Crystal record: RbKS5 (Cm)

RbKS5 was built from RbKSe5 (Cm) by replacing Se by S.

How was it computed?
Our DFT code relaxed the cell in PBEsol, with our DFT code's soft PAW datasets, plane waves to 420 eV, Gaussian smearing of 0.02 eV. That geometry also served for the hybrid HSE06 (VASP). A copy was also relaxed with the machine-learned potential PET-OMat-S.

Computing times, on virtual CPUs of a shared AMD EPYC server
Method | k-points | One run
PBEsol (our DFT code) | 4×4×5 | 23 s on 1 CPU
r2SCAN (our DFT code) | 4×4×5 | 24 s on 1 CPU
LC-ωPBE (our DFT code) | 2×2×3 | 60 s on 1 CPU
HSE06 (VASP) | 2×2×3 | not given
PET-OMat-S | n/a | under 1 s on 1 CPU
One run is the wall time to compute the 7-atom cell from scratch, at fixed geometry with those k-points, plus any analysis of its bands, orbitals and charges, which differs between methods.

An atom moved by 1.0 Å as the cell relaxed, so its bonds may not be those that it was built with. The cell's proportions changed by 54% as it relaxed. The formation energy's elemental references include the S8 molecule.

Where are the atoms?
The crystal is monoclinic (Cm). Its primitive cell in extended XYZ format, in Å:
7
Lattice="4.4994 -4.342 -0.6938 4.4994 4.342 -0.6938 -2.6197 0 5.7982" pbc="T T T"
K 1.78 0 4.573
S 4.848 0 1.995
S 3.736 -1.699 2.477
S 3.736 1.699 2.477
S 4.053 -2.183 4.453
S 4.053 2.183 4.453
Rb 0.051 0 0.71

What is known of its stability?
At 0 K, PBEsol finds almost no stiffness against one strain, though r2SCAN in our DFT code finds no imaginary vibration at the zone centre.

What does the calculation predict?
Band gap (eV): PBEsol gives 1.47, HSE06 gives 2.60
Formation energy (eV/atom): PBEsol gives −0.617, PET-OMat-S gives −0.612
Volume per atom (Å³): PBEsol gives 30.11, PET-OMat-S gives 34.00
Mean static permittivity: PBEsol gives 6.3

In PBEsol the gap is direct; the valence edge is mainly S p; the conduction edge is mainly S p. LC-ωPBE typically makes a semiconductor's gap 4.5 eV too wide. The hybrid LC-ωPBE in our DFT code disagrees on the band gap, giving 7.77 eV. Local-orbital PBEsol in the program SIESTA disagrees on the formation energy, giving −0.789 eV/atom. The cohesive energies that follow leave out zero-point motion and spin-orbit coupling. Auxiliary-field quantum Monte Carlo (AFQMC, in our DFT code with VASP) gives a cohesive energy of 3.09 ± 0.08 eV/atom at the PBEsol geometry, while PBEsol gives 3.26, r2SCAN gives 3.04, Hartree-Fock gives 1.59 and the RPA on Hartree-Fock's orbitals gives 2.74.